Relaxed structures: Mg3NF3

In Mg3NF3, every Mg atom was replaced by Be, Ca, Cu or Hg. Each began in the structure of Mg3NF3, and the atoms and the lattice relaxed within its symmetry.

Be3NF3 (Pm-3m), unstable to distortion according to a learned potential, relaxed in PBEsol (Quantum ESPRESSO):
{"group": "Pm-3m", "cell": {"a": 3.648}, "sites": [["Be", "3c", 0, 0.5, 0.5], ["F", "3d", 0, 0, 0.5], ["N", "1b", 0.5, 0.5, 0.5]]}

Cu3NF3 (Pm-3m), relaxed in PBEsol (Quantum ESPRESSO):
{"group": "Pm-3m", "cell": {"a": 4.151}, "sites": [["Cu", "3c", 0, 0.5, 0.5], ["F", "3d", 0, 0, 0.5], ["N", "1b", 0.5, 0.5, 0.5]]}
